Relaxed structures: CuVO3

In CuVO3, every Cu atom was replaced by Li, Ag or Au. Each began in the structure of CuVO3, and the atoms and the lattice relaxed within its symmetry.

CuVO3 (R-3), unstable to distortion according to a learned potential, relaxed in HSE06 (VASP):
{"group": "R-3", "cell": {"a": 4.937, "c": 14.499}, "sites": [["Cu", "6c", 0, 0, 0.1395], ["O", "18f", 0.0037, 0.6289, 0.9267], ["V", "6c", 0, 0, 0.3558]]}

CuVO3 (R-3), unstable to distortion according to a learned potential, relaxed in PBEsol (VASP):
{"group": "R-3", "cell": {"a": 4.912, "c": 13.979}, "sites": [["Cu", "6c", 0, 0, 0.1422], ["O", "18f", 0.0094, 0.3689, 0.9233], ["V", "6c", 0, 0, 0.3543]]}

CuVO3 (R-3), unstable to distortion according to a learned potential, relaxed in LDA+U (GPAW):
{"group": "R-3", "cell": {"a": 4.879, "c": 13.92}, "sites": [["Cu", "6c", 0, 0, 0.1417], ["O", "18f", 0.0082, 0.3718, 0.924], ["V", "6c", 0, 0, 0.3544]]}

CuVO3 (R-3), unstable to distortion according to a learned potential, relaxed in SCAN (VASP):
{"group": "R-3", "cell": {"a": 4.935, "c": 13.988}, "sites": [["Cu", "6c", 0, 0, 0.1398], ["O", "18f", 0.0091, 0.6389, 0.9234], ["V", "6c", 0, 0, 0.3546]]}

LiVO3 (R-3), relaxed in HSE06 (VASP):
{"group": "R-3", "cell": {"a": 4.881, "c": 14.081}, "sites": [["Li", "6c", 0, 0, 0.1443], ["O", "18f", 0.0034, 0.6305, 0.9243], ["V", "6c", 0, 0, 0.359]]}

LiVO3 (R-3), relaxed in r2SCAN (VASP):
{"group": "R-3", "cell": {"a": 4.89, "c": 13.957}, "sites": [["Li", "6c", 0, 0, 0.1456], ["O", "18f", 0.0061, 0.6335, 0.9234], ["V", "6c", 0, 0, 0.3585]]}

LiVO3 (R-3), relaxed in LDA+U (GPAW):
{"group": "R-3", "cell": {"a": 4.843, "c": 13.764}, "sites": [["Li", "6c", 0, 0, 0.1451], ["O", "18f", 0.0069, 0.6332, 0.9231], ["V", "6c", 0, 0, 0.3575]]}

LiVO3 (R-3), relaxed in SCAN (VASP):
{"group": "R-3", "cell": {"a": 4.89, "c": 13.944}, "sites": [["Li", "6c", 0, 0, 0.1453], ["O", "18f", 0.0067, 0.6337, 0.9233], ["V", "6c", 0, 0, 0.3582]]}

AgVO3 (R-3), relaxed in HSE06 (VASP):
{"group": "R-3", "cell": {"a": 5.025, "c": 16.597}, "sites": [["Ag", "6c", 0, 0, 0.145], ["O", "18f", 0.0008, 0.3906, 0.9357], ["V", "6c", 0, 0, 0.3527]]}

AgVO3 (R-3), relaxed in PBEsol (VASP):
{"group": "R-3", "cell": {"a": 5.007, "c": 16.004}, "sites": [["Ag", "6c", 0, 0, 0.1449], ["O", "18f", 0.0056, 0.6177, 0.9332], ["V", "6c", 0, 0, 0.3518]]}

AgVO3 (R-3), relaxed in LDA+U (GPAW):
{"group": "R-3", "cell": {"a": 4.96, "c": 15.805}, "sites": [["Ag", "6c", 0, 0, 0.1446], ["O", "18f", 0.0059, 0.619, 0.9329], ["V", "6c", 0, 0, 0.3509]]}

AgVO3 (R-3), relaxed in SCAN (VASP):
{"group": "R-3", "cell": {"a": 5.028, "c": 16.152}, "sites": [["Ag", "6c", 0, 0, 0.1452], ["O", "18f", 0.005, 0.6155, 0.9337], ["V", "6c", 0, 0, 0.3519]]}

AuVO3 (R-3), unstable to distortion according to a learned potential, relaxed in PBEsol (VASP):
{"group": "R-3", "cell": {"a": 4.946, "c": 16.741}, "sites": [["Au", "6c", 0, 0, 0.1446], ["O", "18f", 0.0071, 0.6243, 0.9363], ["V", "6c", 0, 0, 0.3494]]}

AuVO3 (R-3), unstable to distortion according to a learned potential, relaxed in r2SCAN (VASP):
{"group": "R-3", "cell": {"a": 4.971, "c": 17.029}, "sites": [["Au", "6c", 0, 0, 0.1453], ["O", "18f", 0.0056, 0.384, 0.9374], ["V", "6c", 0, 0, 0.3496]]}

AuVO3 (R-3), unstable to distortion according to a learned potential, relaxed in LDA+U (GPAW):
{"group": "R-3", "cell": {"a": 4.908, "c": 16.697}, "sites": [["Au", "6c", 0, 0, 0.1447], ["O", "18f", 0.0069, 0.6239, 0.9366], ["V", "6c", 0, 0, 0.3485]]}

AuVO3 (R-3), unstable to distortion according to a learned potential, relaxed in SCAN (VASP):
{"group": "R-3", "cell": {"a": 4.959, "c": 16.974}, "sites": [["Au", "6c", 0, 0, 0.1442], ["O", "18f", 0.0062, 0.3833, 0.9372], ["V", "6c", 0, 0, 0.349]]}
